Hexagonal TbGdFe8B2 from first principles

The starting structure is that of TbCo4B (P6/mmm), with the Tb on one of its sites replaced by Gd, and Co replaced by Fe.

Method
VASP relaxed the atoms and the lattice in PBE+U, with PBE PAW potentials (B, Fe_pv, Gd, Tb_3), a 520 eV cutoff, Gaussian smearing of 0.1 eV, U = 6 eV on Gd f and 6×6×4 k-points along the computed cell's own vectors. The spins are collinear and spin–orbit coupling is left out, so no moment has an orbital part. An atom's moment is the part within a sphere round it, so the atoms' moments needn't add up to the cell's. In a test, such moments on V to Ni lay typically 0.2 to 0.4 μB from measured ordered moments. In a test, a search of spin orders like the one below ended with antiparallel spins for three in four known antiferromagnets, and with parallel ones for seven in eight ferromagnets.

Computing times, on virtual CPUs of a shared Intel Xeon server
Method | k-points | Work | Runs | Total CPU time
PBE+U (VASP) | 6×6×4 | 1 cell of 12 atoms, relaxed | 5 | 10 h
A total includes any relaxation, mostly from another method's geometry, and further runs for band edges, spin states, other properties or references, whose cells and meshes can differ.

The 4f electrons of Tb are frozen in the core, as in Tb³⁺, so no computed moment includes theirs. By Hund's rules the free ion has 9 μB, from spin and orbit together, and a crystal's field can lower that. The PBE+U formation energy is against the pure elements, each relaxed by the same method, and has no fitted corrections. In a test on known compounds, such values lay typically 0.05 eV per atom from measured enthalpies, and over 0.18 in one case of ten. It doesn't show whether the crystal is stable against other compounds.

Results
Property | Method and value
Net spin moment of the 12-atom cell, without the 4f electrons of Tb | PBE+U gives 8.21 μB
Formation energy | PBE+U gives −0.215 eV/atom
Volume | PBE+U gives 13.09 Å³ per atom

In PBE+U the state given has antiparallel spins that don't cancel, and no gap or one of under 0.1 eV. Its spins started with sizes of 3 μB on Fe and 7 μB on Gd. The crystal was first relaxed from a start with the spin of Gd opposed to those of the 3d metals, and two other patterns of signs were then tried at that geometry. The first state is the one given. The nearest other had antiparallel spins that don't cancel, with a net moment of 22.47 μB for this cell, and lay 28 meV per atom of Fe or Gd above it. An order that wasn't tried may lie lower. The relaxation kept the symmetry of the atoms and their starting spins. Any distortions of under 0.02 Å were then averaged out.

Structure
The crystal is hexagonal, P6/mmm (No. 191), with a = 5.076 Å, c = 7.041 Å. These and the sites are of the conventional cell, and the computed one has 12 atoms.

Element | Site | Position | Spin moment in PBE+U, without the 4f electrons of Tb (μB)
B | 2d | 1/3, 2/3, 1/2 | −0.12
Fe | 2c | 1/3, 2/3, 0 | 2.50
Fe | 6i | 0, 1/2, 0.2863 | 1.96
Gd | 1b | 0, 0, 1/2 | −7.05
Tb | 1a | 0, 0, 0 | −0.37